PbGeO4 (P21/c)

PbGeO4 was built from PbO2 (Pa-3) by replacing 50% of the Pb by Ge in an ordered pattern.

How was it computed?
r2SCAN: meta-GGA DFT (our DFT code), gave the structure
HSE06: hybrid DFT (our DFT code), relaxed for itself
PBEsol: plane-wave DFT (our DFT code), relaxed for itself
HISS+SOC: hybrid DFT (our DFT code), relaxed for itself

Computing times, on virtual CPUs of a shared AMD EPYC server
Method | k-points | One run
r2SCAN (our DFT code) | 5×5×5 | 42 s on 1 CPU
r2SCAN (VASP) | 5×5×5 | not given
PBEsol (our DFT code) | 5×5×5 | 28 s on 1 CPU
r2SCAN (our DFT code, second run) | 5×5×5 | 27 s on 1 CPU
HSE06 (our DFT code) | 3×3×3 | 43 s on 1 CPU
HISS+SOC (our DFT code) | 3×3×3 | 4.1 min on 2 CPUs
HSE06 (VASP) | 3×3×3 | not given
One run is the wall time to compute the 12-atom cell from scratch, at fixed geometry with those k-points, plus any analysis of its bands, orbitals and charges, which differs between methods. Semilocal runs correct the energies, forces and stresses of HSE06 (our DFT code), HISS+SOC (our DFT code) and HSE06 (VASP) for a coarse k-mesh, and a single run's time leaves them out.

A machine-learned potential finds that this structure, once disturbed, distorts and gains at least 28 meV per atom. HISS is a doubly range-separated hybrid on PBE, with exact exchange only at middle range. The HSE06 k-mesh is coarse, which can put its gap about 0.1 eV off.

Where are the atoms?
The crystal is monoclinic (P21/c). Its primitive cell in fractional coordinates:
a, b, c = 5.09, 5.059, 4.966 Å; α, β, γ = 90°, 90°, 84.93°
O 0.3828 0.3244 0.3565
O 0.6172 0.6756 0.6435
O 0.1172 0.6756 0.8565
O 0.8828 0.3244 0.1435
O 0.7946 0.1427 0.685
O 0.2054 0.8573 0.315
O 0.7054 0.8573 0.185
O 0.2946 0.1427 0.815
Ge 0 0 0
Ge 0.5 0 0.5
Pb 0.5 0.5 0
Pb 0 0.5 0.5

Ge has 6 O at 1.84 to 1.98 Å; Pb has 8 O at 2.09 to 2.74 Å.

What is known of its stability?
At 0 K, r2SCAN finds it unstable, with imaginary vibration at the zone centre (down to 29i cm⁻¹).

What does the calculation predict?
Property | r2SCAN | HSE06 | PBEsol | HISS+SOC
Band gap (eV) | 0.25 | 1.06 | 0.11 | 2.30
Formation energy (eV/atom) | −1.260 | −1.063 | −1.199 | n/a
Volume per atom (Å³) | 10.61 | 10.43 | 10.71 | 10.15
Bulk modulus (GPa) | n/a | n/a | 185 | n/a
Harmonic-mean electron mass (m_e) | n/a | 0.141 | n/a | 0.195
Shear modulus (GPa) | n/a | n/a | 79 | n/a